Computed properties of CuFe3PtNi (Pm)

This crystal was built from MnFe3PdNi (Pm; itself made from Fe2Ni by substitution) by replacing Pd by Pt, then replacing Mn by Cu.

How was it computed?
We optimised the atoms and lattice with plane-wave PBEsol in VASP, keeping the symmetry. We then ran LAK (VASP) on the result. For comparison we relaxed it with the machine-learned potential MACE-MPA-0.

Computing times, on virtual CPUs of a shared Intel Xeon server
Method | k-points | One run
PBEsol (VASP) | 9×13×6 | 2.3 min on 8 CPUs
LAK (VASP) | 9×13×6 | 11 min on 8 CPUs
MACE-MPA-0 | n/a | under 1 s on 1 CPU
One run is the wall time to compute the 6-atom cell from scratch, at fixed geometry with those k-points, plus any analysis of its bands, orbitals and charges, which differs between methods.

The density of states is a broadened average over interpolated bands, and can be 20% or more from the value at the Fermi level itself. The spins were started parallel, and another order may lie lower.

Where are the atoms?
Monoclinic, Pm (No. 6), with a = 4.407 Å, b = 2.615 Å, c = 6.209 Å, β = 91.3°
Cu 1b (0.161, 1/2, 0.331)
Fe 1b (0.840, 1/2, 0.669), 1a (0.672, 0, 0.349), 1a (0.325, 0, 0.656)
Ni 1a (0.000, 0, 0.995)
Pt 1b (0.502, 1/2, 0.000)

What does the calculation predict?
Property | PBEsol | MACE-MPA-0 | LAK
Formation energy (eV/atom) | 0.009 | 0.000 | n/a
Spin moment per atom (μB) | 1.46 | n/a | 1.63
Volume per atom (Å³) | 11.92 | 12.64 | n/a
Bulk modulus (GPa) | n/a | 169 | n/a
Density of states at E_F (states/eV per atom) | 0.89 | n/a | 0.55

It has no band gap in PBEsol, and the states at the Fermi level are mainly Fe d and Ni d.

What is known of its stability?
At 0 K, MACE-MPA-0 finds no imaginary vibration in a supercell of 48 atoms.